Relaxed structures: BaSrTi2O6

In BaSrTi2O6, a fraction x of the Ti atoms was replaced by Hf. Every composition used one cell of 10 atoms with 2 of these sites, and the atoms and the lattice relaxed.

BaSrTi2O6 (I4mm), relaxed in PW91 (SIESTA):
{"group": "I4mm", "cell": {"a": 5.615, "c": 8.128}, "sites": [["Ba", "2a", 0, 0, 0.2911], ["O", "4b", 0, 0.5, 0.2765], ["O", "8c", 0.2487, 0.2487, 0.0301], ["Sr", "2a", 0, 0, 0.7977], ["Ti", "4b", 0, 0.5, 0.049]]}

BaSrHfTiO6 (F-43m), relaxed in PW91 (SIESTA):
{"group": "F-43m", "cell": {"a": 8.158}, "sites": [["Ba", "4b", 0, 0, 0.5], ["Hf", "4c", 0.25, 0.25, 0.25], ["O", "24g", 0.0062, 0.25, 0.75], ["Sr", "4a", 0, 0, 0], ["Ti", "4d", 0.25, 0.25, 0.75]]}

BaSrHf2O6 (Fm-3m), unstable to distortion according to a learned potential, relaxed in PBE (VASP):
{"group": "Fm-3m", "cell": {"a": 8.333}, "sites": [["Ba", "4a", 0, 0, 0], ["Hf", "8c", 0.25, 0.25, 0.25], ["O", "24d", 0, 0.25, 0.25], ["Sr", "4b", 0, 0, 0.5]]}
